Relaxed structures: CaFe2C2

In CaFe2C2 at 2 GPa, every C atom was replaced by B or Si. Each began in the structure of CaFe2C2, and the atoms and the lattice relaxed at 2 GPa within its symmetry.

CaFe2C2 (I4/mmm), at 2 GPa, relaxed in MS0 (VASP):
{"group": "I4/mmm", "cell": {"a": 3.448, "c": 9.746}, "sites": [["C", "4e", 0, 0, 0.3309], ["Ca", "2a", 0, 0, 0], ["Fe", "4d", 0, 0.5, 0.25]]}

CaFe2B2 (I4/mmm), at 2 GPa, spin-polarized, relaxed in r2SCAN (VASP):
{"group": "I4/mmm", "cell": {"a": 3.629, "c": 9.758}, "sites": [["B", "4e", 0, 0, 0.3264], ["Ca", "2a", 0, 0, 0], ["Fe", "4d", 0, 0.5, 0.25]]}

CaFe2B2 (I4/mmm), at 2 GPa, spin-polarized, relaxed in PBEsol (GPAW):
{"group": "I4/mmm", "cell": {"a": 3.583, "c": 9.679}, "sites": [["B", "4e", 0, 0, 0.3335], ["Ca", "2a", 0, 0, 0], ["Fe", "4d", 0, 0.5, 0.25]]}

CaFe2B2 (I4/mmm), at 2 GPa, spin-polarized, relaxed in MS0 (VASP):
{"group": "I4/mmm", "cell": {"a": 3.641, "c": 9.779}, "sites": [["B", "4e", 0, 0, 0.3256], ["Ca", "2a", 0, 0, 0], ["Fe", "4d", 0, 0.5, 0.25]]}

CaFe2Si2 (I4/mmm), at 2 GPa, spin-polarized, relaxed in r2SCAN (VASP):
{"group": "I4/mmm", "cell": {"a": 3.837, "c": 10.43}, "sites": [["Ca", "2a", 0, 0, 0], ["Fe", "4d", 0, 0.5, 0.25], ["Si", "4e", 0, 0, 0.3814]]}

CaFe2Si2 (I4/mmm), at 2 GPa, spin-polarized, relaxed in PBEsol (GPAW):
{"group": "I4/mmm", "cell": {"a": 3.866, "c": 9.861}, "sites": [["Ca", "2a", 0, 0, 0], ["Fe", "4d", 0, 0.5, 0.25], ["Si", "4e", 0, 0, 0.3702]]}

CaFe2Si2 (I4/mmm), at 2 GPa, spin-polarized, relaxed in MS0 (VASP):
{"group": "I4/mmm", "cell": {"a": 3.813, "c": 10.435}, "sites": [["Ca", "2a", 0, 0, 0], ["Fe", "4d", 0, 0.5, 0.25], ["Si", "4e", 0, 0, 0.3817]]}
